Relaxed structures from a DFT study of interstitial As in Nb2O5 (C2/c)

They can include metastable forms and reference structures, such as a clean host or a free molecule. Learned potentials proposed many of the starting structures, and made any amorphous part.

A periodic cell (AsNb48O120, charge +4, atomic moments summing to 0.9 μB), relaxed in r2SCAN:
169
Lattice="-12.7944 0 -0.0595 -3.5454 7.3394 -10.813 -3.5454 -7.3394 -10.813" pbc="T T T"
O -17.771 -0.418 -20.868
O -7.366 0.339 -20.262
O -10.238 -0.35 -19.649
O -12.766 0.289 -19.179
O -15.665 -0.271 -18.782
O -11.728 -2.079 -18.271
O -18.157 0.406 -18.234
Nb -9.945 -1.207 -17.586
O -8.136 -0.454 -17.587
Nb -16.319 1.27 -17.568
Nb -12.76 1.256 -17.627
O -14.533 1.99 -17.603
Nb -6.358 -1.082 -17.449
O -17.355 -2.079 -16.986
O -17.366 2.812 -16.975
O -10.948 0.358 -16.943
O -7.075 -2.734 -16.465
O -13.465 -0.305 -16.494
O -7.088 2.174 -16.41
O -9.927 -2.175 -16.05
O -16.318 0.278 -16.051
O -9.936 2.726 -16.056
O -12.438 -2.827 -15.572
O -12.45 2.063 -15.587
O -6.061 -0.365 -15.545
Nb -13.464 -1.283 -14.958
Nb -13.469 3.581 -14.958
O -8.858 -4.436 -14.878
Nb -10.647 -3.727 -14.885
Nb -7.076 -3.699 -14.908
O -15.25 -2.017 -14.925
Nb -17.02 -1.28 -14.894
O -8.854 0.439 -14.898
Nb -10.623 1.159 -14.933
Nb -7.085 1.226 -14.857
O -15.271 2.882 -14.934
Nb -17.032 3.625 -14.921
O -11.662 -0.368 -14.264
O -5.273 -2.817 -14.217
O -5.28 2.095 -14.211
O -11.727 4.537 -14.233
O -14.191 -4.584 -13.785
O -14.202 0.274 -13.828
O -14.27 5.161 -13.812
O -7.779 -2.155 -13.745
O -7.831 2.719 -13.722
O -17.052 -5.185 -13.381
O -10.64 -2.731 -13.358
O -17.039 -0.279 -13.379
O -10.653 2.154 -13.372
O -17.035 4.614 -13.375
O -13.155 -2.056 -12.89
O -13.195 2.803 -12.89
O -6.836 5.236 -12.865
O -6.778 -4.528 -12.836
O -6.757 0.373 -12.833
Nb -5.09 6.197 -12.358
Nb -14.173 -3.579 -12.262
Nb -11.328 -1.141 -12.25
Nb -14.198 1.219 -12.283
Nb -14.054 6.107 -12.313
Nb -7.796 -6.056 -12.209
Nb -11.378 -6.045 -12.197
Nb -4.954 -3.635 -12.164
O -15.978 -2.896 -12.238
Nb -7.761 -1.189 -12.201
O -9.553 -0.44 -12.209
Nb -4.961 1.284 -12.158
O -15.965 1.988 -12.235
Nb -11.366 3.632 -12.235
Nb -7.836 3.689 -12.168
O -9.613 4.433 -12.174
O -9.604 -5.36 -12.14
O -12.387 -4.5 -11.567
O -12.372 0.371 -11.568
O -5.98 -2.097 -11.513
O -5.951 2.875 -11.518
O -12.472 5.223 -11.532
O -14.894 -5.141 -11.087
O -14.902 -0.297 -11.097
O -8.504 -2.726 -11.036
O -8.482 2.168 -11.005
O -8.529 7.069 -11.035
O -15.011 4.688 -10.852
O -11.59 -7.08 -10.671
O -11.33 -2.12 -10.673
O -11.377 2.709 -10.668
O -4.899 -4.652 -10.632
O -4.965 0.298 -10.626
O -4.762 5.365 -10.479
O -13.878 -2.801 -10.177
O -13.889 2.035 -10.222
O -7.415 4.578 -10.169
O -7.458 -5.259 -10.134
O -7.472 -0.366 -10.14
As -15.954 6.086 -10.104
Nb -12.004 -3.601 -9.55
Nb -5.73 -6.113 -9.481
O -10.277 -4.437 -9.5
Nb -8.498 -3.675 -9.485
O -3.884 -1.979 -9.464
Nb -14.897 -1.252 -9.543
Nb -5.665 -1.257 -9.467
O -10.263 0.424 -9.48
Nb -12.028 1.136 -9.505
Nb -8.481 1.156 -9.473
O -3.887 2.915 -9.469
Nb -5.71 3.621 -9.474
O -10.311 5.367 -9.478
Nb -12.075 6.052 -9.476
Nb -8.497 6.106 -9.501
Nb -14.808 -5.842 -9.432
Nb -14.85 3.375 -9.355
O -13.061 -5.226 -8.86
O -13.093 -0.366 -8.866
O -6.693 -2.81 -8.819
O -6.678 2.095 -8.81
O -13.137 4.519 -8.828
O -9.21 2.732 -8.353
O -2.93 5.323 -8.437
O -2.954 -4.561 -8.292
O -9.227 -2.159 -8.337
O -2.804 0.32 -8.319
O -12.063 -2.713 -7.967
O -12.128 2.178 -8.003
O -5.663 -5.179 -7.939
O -5.671 -0.281 -7.925
O -5.673 4.612 -7.942
O -14.603 -2.08 -7.475
O -14.659 2.861 -7.454
O -8.181 -4.533 -7.45
O -8.191 0.367 -7.446
Nb -6.425 -3.612 -6.768
O -4.62 -2.882 -6.75
Nb -12.795 -1.177 -6.797
Nb -9.234 -1.176 -6.793
O -11.014 -0.443 -6.797
Nb -6.389 1.242 -6.752
O -4.612 1.993 -6.758
Nb -12.743 3.748 -6.802
Nb -9.184 3.7 -6.813
O -10.981 4.452 -6.799
Nb -2.848 -3.556 -6.695
Nb -2.867 1.193 -6.715
O -13.824 0.366 -6.165
O -7.431 -2.08 -6.118
O -7.42 2.798 -6.122
O -9.942 -2.734 -5.653
O -9.963 2.164 -5.675
O -3.6 -0.319 -5.639
O -12.807 -2.165 -5.265
O -12.78 2.719 -5.284
O -6.393 0.282 -5.206
O -8.926 -0.351 -4.754
O -2.538 -2.809 -4.718
O -2.524 2.08 -4.729
O -5.375 -2.006 -4.08
Nb -3.611 -1.281 -4.066
Nb -7.159 -1.247 -4.06
O -11.729 0.439 -4.06
Nb -13.491 1.213 -4.128
Nb -9.957 1.212 -4.129
O -1.771 -0.354 -3.468
O -8.139 2.063 -3.405
O -4.275 0.281 -2.925
O -7.148 -0.289 -2.507
O -9.678 0.364 -2.082
O -12.413 -0.6 -1.075
O -2.466 0.37 -0.734

A periodic cell (AsNb20O50, charge +5), relaxed in r2SCAN:
71
Lattice="6.3972 -7.3394 0.0298 -7.8231 -2.4465 5.3619 -4.9713 -7.3394 -5.4214" pbc="T T T"
Nb -3.633 -11.126 -4.158
Nb -0.664 -13.457 -4.099
O -5.319 -6.952 -4.105
Nb -3.575 -6.197 -3.989
O -1.701 -10.181 -3.453
O -1.693 -15.075 -3.409
O 2.08 -12.009 -2.881
O -4.232 -9.582 -2.942
O -0.697 -12.574 -2.515
O -7.182 -10.141 -2.539
O -0.677 -7.711 -2.447
O -3.236 -11.931 -2.028
O 3.158 -9.473 -2.018
O -3.214 -7.024 -2.018
Nb -1.593 -10.921 -1.662
Nb 2.294 -11.018 -1.383
Nb -7.777 -8.551 -1.358
Nb -4.266 -8.577 -1.42
O -6.022 -7.832 -1.414
Nb 2.144 -6.151 -1.386
Nb -4.264 -13.48 -1.252
O -6.017 -12.69 -1.35
Nb -1.385 -6.183 -1.337
O 0.36 -5.4 -1.348
O 0.325 -10.535 -1.105
O -2.376 -14.331 -0.673
O -8.828 -11.869 -0.693
O -2.422 -9.455 -0.706
O 3.945 -7.011 -0.716
O -2.517 -4.607 -0.692
O -4.931 -10.129 -0.257
O -4.935 -15.013 -0.17
O 1.419 -7.664 -0.227
O 1.38 -2.771 -0.229
O -5.013 -5.317 0.05
O -7.832 -14.411 0.116
O -1.443 -11.898 0.213
O -7.756 -9.495 0.226
O -1.394 -7.118 0.239
O -1.608 -2.23 0.184
O -3.866 -12.663 0.693
O -10.322 -10.191 0.703
O -3.991 -7.751 0.711
O 2.45 -5.283 0.673
O -4.223 -2.906 0.742
Nb 0.209 -11.246 0.892
Nb -4.891 -11.083 1.285
Nb -8.392 -11.033 1.309
O -0.444 -4.505 1.312
Nb -2.187 -3.753 1.334
O -6.69 -11.851 1.381
O -0.31 -9.409 1.402
Nb -2.178 -8.579 1.372
Nb 1.548 -8.38 1.429
O -6.55 -6.78 1.4
Nb -8.461 -6.315 1.356
As -4.774 -6.401 1.489
O -3.14 -10.187 2.008
O -9.521 -7.764 2.013
O -3.278 -5.386 1.979
O -5.672 -9.542 2.44
O 0.645 -7.065 2.547
O -5.688 -4.561 2.563
O -8.512 -5.179 2.807
O -2.155 -7.647 2.903
O -4.681 -6.957 3.226
O -4.669 -2.069 3.435
Nb -2.833 -11.004 4.033
Nb -2.826 -6.025 4.038
O -1.053 -10.267 4.084
Nb -5.646 -3.511 4.26

A periodic cell (AsNb20O50, charge +5), relaxed in HSE06:
71
Lattice="6.3972 -7.3394 0.0298 -7.8231 -2.4465 5.3619 -4.9713 -7.3394 -5.4214" pbc="T T T"
Nb -0.749 -13.584 -4.108
O -5.347 -6.776 -4.111
Nb -3.534 -6.151 -4.059
Nb -3.571 -11.115 -4.009
O -1.712 -15.053 -3.445
O -1.702 -10.196 -3.362
O 2.176 -11.972 -2.828
O -4.229 -9.523 -2.778
O -7.036 -10.065 -2.599
O -0.785 -7.656 -2.52
O -0.611 -12.706 -2.33
O -3.207 -11.873 -2.041
O 3.14 -9.469 -2.012
O -3.264 -7.012 -2.011
Nb -1.488 -10.731 -1.474
Nb -7.973 -8.817 -1.489
Nb -4.237 -13.394 -1.37
Nb 2.159 -10.961 -1.361
O 0.321 -10.319 -1.361
O 0.308 -5.442 -1.363
O -6.002 -12.767 -1.332
Nb -4.275 -8.506 -1.337
O -6.132 -7.669 -1.348
Nb -1.485 -6.132 -1.315
Nb 2.054 -6.117 -1.284
O -2.093 -14.273 -0.777
O -8.861 -11.91 -0.719
As -6.784 -6.088 -0.731
O -2.474 -9.391 -0.64
O 3.947 -6.973 -0.611
O -2.554 -4.591 -0.65
O -5.201 -5.368 -0.306
O -4.73 -14.923 -0.132
O -4.978 -9.984 -0.124
O 1.412 -7.621 -0.132
O 1.433 -2.74 -0.072
O -1.34 -12.042 -0.033
O -7.863 -9.529 0.131
O -1.506 -2.179 0.11
O -7.863 -14.38 0.188
O -1.483 -7.061 0.191
O -3.87 -12.534 0.683
O -10.355 -10.139 0.679
O -3.971 -7.65 0.716
O 2.443 -5.246 0.743
O -4.022 -2.824 0.677
O -6.784 -6.675 1.033
Nb -2.126 -3.636 1.217
O -6.761 -11.662 1.311
Nb -8.557 -11.003 1.311
Nb 1.377 -8.624 1.345
O -0.39 -4.378 1.326
Nb -5.004 -10.989 1.357
O -0.404 -9.233 1.377
Nb -2.175 -8.56 1.42
Nb -8.716 -6.122 1.422
Nb -4.789 -6.151 1.565
O -9.557 -7.682 2.039
O -3.206 -5.2 1.966
O -3.174 -10.114 2.057
O -5.673 -9.525 2.579
O 0.793 -7.089 2.611
O -5.724 -4.622 2.566
O -2.216 -7.567 2.899
O -8.531 -5.161 2.874
O -4.748 -6.988 3.338
O -4.696 -2.134 3.388
Nb -2.879 -10.91 4.007
O -1.106 -10.31 4.1
Nb -2.82 -6.071 4.138
Nb -5.758 -3.747 4.113

A periodic cell (AsNb20O50, charge +4, net moment 1 μB), relaxed in HSE06:
71
Lattice="6.3972 -7.3394 0.0298 -7.8231 -2.4465 5.3619 -4.9713 -7.3394 -5.4214" pbc="T T T"
As -4.589 -8.577 -4.66
Nb -0.72 -13.495 -4.061
O -5.257 -6.978 -4.065
Nb -3.504 -11.269 -3.915
Nb -3.418 -5.842 -3.926
O -1.732 -14.984 -3.392
O -1.772 -10.128 -3.356
O -4.363 -9.301 -3.043
O 2.033 -11.948 -2.809
O -0.761 -12.479 -2.62
O -7.171 -10.023 -2.575
O -0.805 -7.561 -2.576
O -3.287 -11.81 -2.033
O 3.125 -9.468 -2.012
O -3.278 -6.94 -1.955
O -6.061 -12.789 -1.357
Nb -1.414 -10.88 -1.392
Nb -7.856 -8.503 -1.367
Nb 2.153 -6.082 -1.41
Nb -4.27 -13.441 -1.341
Nb 2.151 -10.917 -1.267
O 0.365 -10.268 -1.312
Nb -4.245 -8.404 -1.263
O -6.046 -7.872 -1.325
Nb -1.403 -6.036 -1.304
O 0.371 -5.414 -1.332
O -2.459 -14.31 -0.724
O -8.929 -11.904 -0.709
O -2.464 -9.407 -0.729
O 3.925 -6.969 -0.699
O -2.397 -4.477 -0.689
O -4.952 -14.919 -0.163
O -4.966 -10.064 -0.244
O 1.448 -7.591 -0.158
O -4.903 -5.106 -0.113
O -7.839 -14.453 0.093
O -1.459 -11.916 0.084
O -8.073 -9.515 0.098
O 1.342 -2.624 0.065
O -1.452 -7.046 0.16
O -1.202 -1.956 0.329
O -3.975 -7.669 0.625
O -3.864 -2.713 0.637
O -3.956 -12.544 0.653
O 2.448 -5.268 0.679
O -10.702 -10.17 0.763
Nb -8.487 -6.016 1.249
O -6.803 -11.657 1.315
Nb -8.555 -11.049 1.348
Nb -4.976 -11.015 1.254
Nb -2.106 -8.583 1.32
Nb 1.448 -8.527 1.336
O -6.744 -6.766 1.282
Nb -4.962 -6.139 1.339
O -0.343 -9.229 1.388
O -0.344 -4.34 1.393
Nb -2.18 -3.681 1.372
O -3.204 -10.088 1.916
O -9.541 -7.621 1.973
O -3.156 -5.181 2.033
O -5.674 -9.511 2.48
O -5.705 -4.589 2.499
O 0.755 -7.016 2.552
O -2.189 -7.597 2.817
O -8.525 -5.096 2.761
O -4.677 -6.977 3.338
O -4.68 -2.08 3.324
Nb -2.975 -10.896 3.869
Nb -2.85 -6.133 4.018
Nb -5.506 -3.642 3.957
O -7.426 -3.077 4.356

A periodic cell (AsNb20O50, charge +3), relaxed in HSE06:
71
Lattice="6.3972 -7.3394 0.0298 -7.8231 -2.4465 5.3619 -4.9713 -7.3394 -5.4214" pbc="T T T"
As -4.828 -8.784 -4.731
Nb -0.718 -13.429 -4.014
Nb -3.425 -6.018 -3.982
O 1.096 -13.886 -3.931
Nb -3.502 -11.279 -3.825
O -1.685 -15.005 -3.387
O -1.746 -10.127 -3.331
O 2.206 -11.868 -2.789
O -4.226 -9.6 -2.735
O -7.117 -10.038 -2.623
O -0.737 -7.589 -2.56
O -0.783 -12.441 -2.538
O -3.241 -11.901 -1.975
O 3.18 -9.43 -1.981
O -3.221 -6.997 -2.006
O -6.038 -12.789 -1.36
Nb -7.792 -8.519 -1.364
O -5.997 -7.886 -1.359
Nb -1.411 -6.061 -1.354
Nb 2.152 -6.086 -1.363
O 0.375 -5.436 -1.353
Nb -4.263 -13.484 -1.306
Nb -1.373 -10.916 -1.32
O 0.388 -10.279 -1.275
Nb -4.207 -8.503 -1.275
Nb 2.156 -11.006 -1.244
O -2.427 -14.352 -0.688
O -8.924 -11.911 -0.727
O 4.002 -7.003 -0.665
O -2.426 -4.554 -0.673
O -2.415 -9.423 -0.638
O -4.936 -14.967 -0.174
O -4.952 -10.051 -0.13
O 1.493 -7.605 -0.137
O -4.928 -5.156 -0.125
O -7.893 -14.38 0.107
O -1.426 -11.946 0.146
O -7.88 -9.547 0.079
O 1.341 -2.674 0.087
O -1.38 -2.2 0.083
O -1.412 -7.041 0.158
O -3.953 -12.572 0.675
O -10.383 -10.091 0.685
O -3.934 -7.676 0.681
O 2.443 -5.261 0.687
O -3.885 -2.762 0.688
O -6.809 -11.71 1.288
Nb -5.046 -11.087 1.294
Nb -8.606 -11.043 1.341
Nb -2.05 -8.533 1.303
O -6.74 -6.824 1.305
Nb -4.971 -6.194 1.348
Nb -8.508 -6.096 1.274
O -0.308 -9.215 1.415
Nb 1.505 -8.539 1.369
O -0.332 -4.344 1.384
Nb -2.204 -3.745 1.363
O -3.103 -10.118 2
O -9.544 -7.643 2.001
O -3.17 -5.232 2.035
O -5.624 -9.557 2.544
O -5.675 -4.632 2.541
O 0.789 -7.035 2.565
O -2.158 -7.606 2.84
O -8.521 -5.148 2.769
O -4.667 -7.008 3.353
O -4.647 -2.114 3.351
Nb -3.018 -10.894 3.765
Nb -2.844 -6.124 4.019
Nb -5.522 -3.645 3.989
O -7.503 -3.132 4.246

A periodic cell (AsNb20O50, charge +2, net moment 1 μB), relaxed in HSE06:
71
Lattice="6.3972 -7.3394 0.0298 -7.8231 -2.4465 5.3619 -4.9713 -7.3394 -5.4214" pbc="T T T"
Nb -0.727 -13.807 -4.252
Nb -3.461 -11.096 -4.078
O -5.324 -6.929 -4.056
Nb -3.496 -6.235 -4.047
As 0.509 -11.294 -3.644
O -1.734 -15.1 -3.368
O -1.767 -10.129 -3.406
O 2.025 -11.982 -2.916
O -4.222 -9.566 -2.853
O -0.608 -12.47 -2.788
O -7.128 -10.091 -2.589
O -0.753 -7.642 -2.559
O -3.154 -11.959 -2.022
O 3.133 -9.527 -2.012
O -3.236 -7.012 -2.039
O 0.39 -10.449 -1.391
Nb -7.848 -8.572 -1.395
Nb -4.278 -8.556 -1.401
O -6.058 -7.92 -1.391
O 0.323 -5.472 -1.376
Nb -4.275 -13.444 -1.293
O -5.983 -12.824 -1.347
Nb -1.541 -11.027 -1.319
Nb -1.468 -6.118 -1.346
Nb 2.112 -6.087 -1.334
Nb 2.196 -10.896 -1.086
O -2.423 -14.375 -0.682
O -8.857 -11.956 -0.72
O -2.395 -9.48 -0.707
O 3.986 -7.079 -0.673
O -2.465 -4.587 -0.69
O -4.832 -10.051 -0.195
O -4.951 -5.245 -0.179
O -4.916 -15.018 -0.133
O 1.462 -7.626 -0.079
O 1.457 -2.784 -0.138
O -7.671 -14.565 0.15
O -1.448 -12.013 0.143
O -7.91 -9.5 0.115
O -1.444 -7.094 0.135
O -1.47 -2.242 0.117
O -10.341 -10.186 0.637
O -3.944 -12.61 0.653
O -3.936 -7.715 0.662
O 2.499 -5.288 0.661
O -3.992 -2.823 0.653
O -6.679 -11.411 1.202
Nb -8.576 -11.001 1.295
Nb -4.878 -10.996 1.324
O -0.39 -9.309 1.319
Nb -2.174 -8.61 1.327
O -6.773 -6.857 1.304
Nb -8.552 -6.249 1.267
Nb -4.966 -6.211 1.312
Nb 1.323 -8.561 1.432
O -0.312 -4.403 1.388
Nb -2.06 -3.743 1.359
O -3.166 -5.245 1.949
O -3.121 -10.159 2.034
O -9.604 -7.72 1.969
O -5.654 -4.69 2.522
O -5.594 -9.544 2.569
O 0.731 -7.128 2.601
O -2.139 -7.639 2.809
O -8.568 -5.229 2.773
O -4.693 -7.056 3.361
O -4.668 -2.173 3.355
Nb -2.896 -6.059 3.869
Nb -2.784 -11.11 3.965
Nb -5.637 -3.715 4.003
O -7.449 -3.068 4.03

A periodic cell (AsNb20O50, charge +1), relaxed in HSE06:
71
Lattice="6.3972 -7.3394 0.0298 -7.8231 -2.4465 5.3619 -4.9713 -7.3394 -5.4214" pbc="T T T"
O -5.31 -6.745 -4.102
Nb -3.526 -6.125 -4.068
Nb -0.703 -13.441 -4.034
Nb -3.598 -11.028 -4.043
O -1.75 -14.963 -3.411
O -1.756 -10.169 -3.375
O 2.192 -11.932 -2.831
O -4.219 -9.58 -2.811
O -7.135 -10.015 -2.662
O -0.823 -7.656 -2.551
O -0.74 -12.476 -2.538
O -3.245 -6.951 -2.065
O -3.247 -11.917 -2.012
O 3.146 -9.434 -1.994
Nb -7.88 -8.436 -1.552
O -5.944 -7.83 -1.637
Nb -4.272 -13.429 -1.395
O -6.056 -12.763 -1.369
Nb -4.237 -8.439 -1.406
Nb -1.435 -6.064 -1.37
O 0.362 -5.452 -1.373
Nb -1.478 -10.964 -1.35
Nb 2.112 -10.98 -1.325
O 0.324 -10.326 -1.348
Nb 2.179 -6.022 -1.224
O -2.458 -14.334 -0.708
O -8.93 -11.994 -0.717
O -2.545 -9.48 -0.662
O -2.45 -4.544 -0.724
O 3.976 -6.967 -0.611
O -4.922 -14.921 -0.16
O -4.942 -5.128 -0.175
O -8.024 -9.833 -0.112
O 1.433 -7.58 -0.082
O 1.399 -2.702 -0.096
O -7.839 -14.394 0.116
O -1.486 -11.929 0.14
O -5.29 -9.841 0.057
O -1.509 -7.067 0.1
O -1.458 -2.156 0.114
O -3.971 -2.766 0.644
O -3.974 -12.509 0.668
O -10.382 -10.136 0.681
As -6.786 -8.833 0.703
O -4.021 -7.626 0.658
O 2.449 -5.209 0.721
Nb -8.624 -11.125 1.344
O -0.415 -9.229 1.314
Nb -2.203 -8.587 1.315
Nb -8.574 -6.06 1.328
O -0.393 -4.38 1.325
Nb -2.15 -3.664 1.289
O -6.75 -11.706 1.393
Nb 1.38 -8.614 1.353
O -6.732 -6.553 1.41
Nb -4.882 -6.029 1.369
Nb -4.965 -11.134 1.489
O -9.488 -7.661 1.931
O -3.18 -10.114 2.007
O -3.165 -5.188 2.007
O 0.699 -7.075 2.555
O -5.643 -4.542 2.557
O -5.574 -9.58 2.731
O -2.202 -7.592 2.797
O -8.611 -5.108 2.814
O -4.71 -2.081 3.338
O -4.67 -6.987 3.364
Nb -2.869 -6.092 4.039
Nb -2.846 -10.9 4.058
O -1.066 -10.302 4.07
Nb -5.658 -3.61 4.062

A periodic cell (AsNb20O50, net moment 1 μB), relaxed in HSE06:
71
Lattice="6.3972 -7.3394 0.0298 -7.8231 -2.4465 5.3619 -4.9713 -7.3394 -5.4214" pbc="T T T"
Nb -0.705 -13.427 -4.096
Nb -3.574 -11.077 -4.06
O -5.329 -6.804 -4.105
Nb -3.551 -6.149 -4.086
O -1.673 -15.002 -3.395
O -1.745 -10.11 -3.387
O -4.292 -9.517 -2.899
O 2.174 -11.992 -2.836
O -0.737 -12.451 -2.621
O -7.133 -10.062 -2.63
O -0.756 -7.616 -2.586
O -3.27 -7.008 -2.066
O -3.261 -11.832 -2.031
O 3.16 -9.467 -2.001
Nb -1.492 -10.874 -1.466
O -6.034 -12.802 -1.419
Nb 2.174 -10.976 -1.359
O 0.376 -10.337 -1.411
Nb -7.849 -8.569 -1.391
Nb -4.297 -8.509 -1.435
O -6.091 -7.865 -1.386
Nb -1.447 -6.088 -1.405
Nb 2.147 -6.088 -1.367
O 0.341 -5.452 -1.352
Nb -4.219 -13.394 -1.347
O -2.552 -9.391 -0.796
O -2.477 -14.407 -0.695
O -8.806 -11.922 -0.706
O 3.967 -7.004 -0.692
O -2.455 -4.567 -0.735
O -4.959 -14.952 -0.179
O -4.978 -10.063 -0.193
O 1.52 -7.621 -0.171
O -4.958 -5.135 -0.106
O 1.455 -2.717 -0.092
O -1.502 -12.145 -0.021
O -7.828 -14.41 0.079
O -7.835 -9.538 0.104
O -1.52 -7.063 0.079
O -1.428 -2.192 0.071
O -10.347 -10.126 0.621
O -4.007 -7.695 0.632
O -3.89 -2.781 0.633
O -3.961 -12.577 0.652
O 2.444 -5.231 0.69
As -0.622 -10.687 1.046
Nb -2.216 -8.577 1.243
O -6.755 -11.701 1.341
Nb -8.514 -11.059 1.289
Nb -4.943 -11.018 1.305
O -6.756 -6.792 1.332
Nb -8.568 -6.218 1.268
Nb -4.947 -6.181 1.345
O -0.375 -4.369 1.299
Nb -2.177 -3.705 1.301
Nb 1.613 -8.5 1.369
O -0.257 -8.797 1.466
O -9.565 -7.707 1.949
O -3.293 -10.12 2.011
O -3.139 -5.247 1.978
O -5.723 -9.517 2.52
O 0.894 -6.95 2.563
O -8.578 -5.142 2.701
O -5.57 -4.74 2.677
O -2.243 -7.652 2.812
O -4.645 -2.134 3.347
O -4.667 -7.031 3.357
Nb -2.871 -10.969 3.999
O -1.035 -10.383 3.959
Nb -2.833 -6.125 3.976
Nb -5.62 -3.656 4.105

A periodic cell (AsNb20O50, charge -1), relaxed in HSE06:
71
Lattice="6.3972 -7.3394 0.0298 -7.8231 -2.4465 5.3619 -4.9713 -7.3394 -5.4214" pbc="T T T"
Nb -0.703 -13.436 -4.081
O -5.329 -6.8 -4.106
Nb -3.543 -6.141 -4.095
Nb -3.563 -11.078 -4.047
O -1.667 -15.01 -3.397
O -1.748 -10.096 -3.389
O 2.215 -12.013 -2.854
O -4.295 -9.514 -2.905
O -0.736 -12.482 -2.587
O -7.144 -10.067 -2.635
O -0.744 -7.615 -2.587
O -3.262 -7.017 -2.066
O -3.259 -11.824 -2.021
O 3.151 -9.455 -2
O 0.45 -10.327 -1.587
O -6.03 -12.809 -1.419
Nb 2.179 -10.97 -1.378
Nb -1.425 -10.87 -1.436
Nb -7.845 -8.56 -1.393
Nb -4.281 -8.517 -1.433
O -6.085 -7.873 -1.385
Nb -1.444 -6.089 -1.407
Nb 2.149 -6.09 -1.362
Nb -4.201 -13.377 -1.347
O 0.343 -5.452 -1.334
O -2.558 -9.387 -0.793
O -2.478 -14.411 -0.696
O -8.806 -11.922 -0.713
O 3.968 -6.997 -0.683
O -2.433 -4.573 -0.731
O -4.955 -14.963 -0.197
O -4.973 -10.064 -0.194
O 1.529 -7.624 -0.172
O -4.968 -5.136 -0.128
O 1.465 -2.725 -0.09
O -1.573 -12.159 0.014
O -7.837 -14.402 0.093
O -7.837 -9.535 0.093
O -1.53 -7.066 0.077
O -1.441 -2.181 0.086
O -10.337 -10.131 0.621
O -4.024 -7.695 0.639
O -3.899 -2.794 0.617
O -3.995 -12.591 0.673
O 2.449 -5.231 0.705
As -0.668 -10.641 0.978
Nb -2.216 -8.59 1.248
O -6.757 -11.691 1.302
Nb -8.519 -11.062 1.287
Nb -4.947 -11.015 1.31
O -6.756 -6.786 1.342
Nb -8.568 -6.192 1.289
Nb -4.952 -6.171 1.332
O -0.371 -4.358 1.311
Nb -2.181 -3.706 1.293
Nb 1.594 -8.511 1.37
O -0.262 -8.736 1.475
O -9.548 -7.724 1.936
O -3.326 -10.121 2.04
O -3.14 -5.252 1.972
O -5.749 -9.512 2.524
O 0.911 -6.938 2.565
O -5.567 -4.738 2.673
O -2.249 -7.658 2.835
O -8.62 -5.186 2.772
O -4.649 -2.133 3.341
O -4.673 -7.032 3.361
Nb -2.864 -10.968 4.001
O -1.035 -10.389 4.001
Nb -2.825 -6.139 3.977
Nb -5.616 -3.661 4.099

A periodic cell (AsNb20O50, charge +2, net moment 1 μB), relaxed in HSE06:
71
Lattice="6.3972 -7.3394 0.0298 -7.8231 -2.4465 5.3619 -4.9713 -7.3394 -5.4214" pbc="T T T"
As -4.831 -8.816 -4.709
O 1.094 -13.888 -3.957
Nb -0.718 -13.425 -4.027
Nb -3.433 -6.008 -3.992
Nb -3.42 -11.266 -3.805
O -1.693 -14.996 -3.4
O -1.722 -10.1 -3.338
O 2.212 -11.892 -2.763
O -4.215 -9.605 -2.737
O -0.777 -12.437 -2.552
O -7.14 -10.012 -2.642
O -0.73 -7.575 -2.551
O 3.176 -9.43 -1.993
O -3.223 -7.005 -1.99
O -3.184 -11.913 -1.871
O -6.047 -12.774 -1.36
Nb -7.802 -8.537 -1.386
O -5.998 -7.887 -1.376
Nb 2.144 -6.087 -1.36
Nb -4.257 -13.446 -1.339
Nb -1.4 -10.935 -1.302
O 0.386 -10.286 -1.301
Nb -4.217 -8.497 -1.271
Nb -1.416 -6.056 -1.345
O 0.365 -5.426 -1.34
Nb 2.143 -10.973 -1.241
O -2.415 -14.356 -0.69
O -8.927 -11.912 -0.724
O 3.994 -7.002 -0.681
O -2.424 -4.552 -0.654
O -2.414 -9.426 -0.633
O -4.921 -14.923 -0.152
O -4.948 -10.054 -0.133
O 1.48 -7.6 -0.139
O -4.929 -5.159 -0.124
O 1.307 -2.649 0.037
O -7.887 -14.382 0.094
O -7.875 -9.549 0.075
O -1.415 -2.186 0.084
O -1.392 -11.938 0.176
O -1.417 -7.045 0.163
O -3.949 -12.566 0.693
O -10.387 -10.077 0.691
O -3.938 -7.684 0.675
O 2.461 -5.268 0.667
O -3.933 -2.757 0.669
O -6.802 -11.71 1.291
Nb -5.032 -11.088 1.301
Nb -8.589 -11.027 1.344
Nb -2.052 -8.541 1.306
O -6.735 -6.824 1.324
Nb -8.502 -6.117 1.276
O -0.318 -9.223 1.404
Nb 1.511 -8.556 1.359
Nb -4.952 -6.18 1.35
O -0.385 -4.334 1.423
Nb -2.14 -3.779 1.352
O -3.114 -10.119 1.999
O -9.535 -7.647 2.012
O -3.19 -5.259 2.043
O -5.635 -9.552 2.541
O -5.686 -4.63 2.543
O 0.786 -7.052 2.568
O -2.153 -7.614 2.844
O -8.528 -5.153 2.766
O -4.673 -7.016 3.357
O -4.665 -2.117 3.362
Nb -2.997 -10.892 3.776
Nb -2.846 -6.113 4.007
Nb -5.54 -3.658 4.001
O -7.522 -3.106 4.225
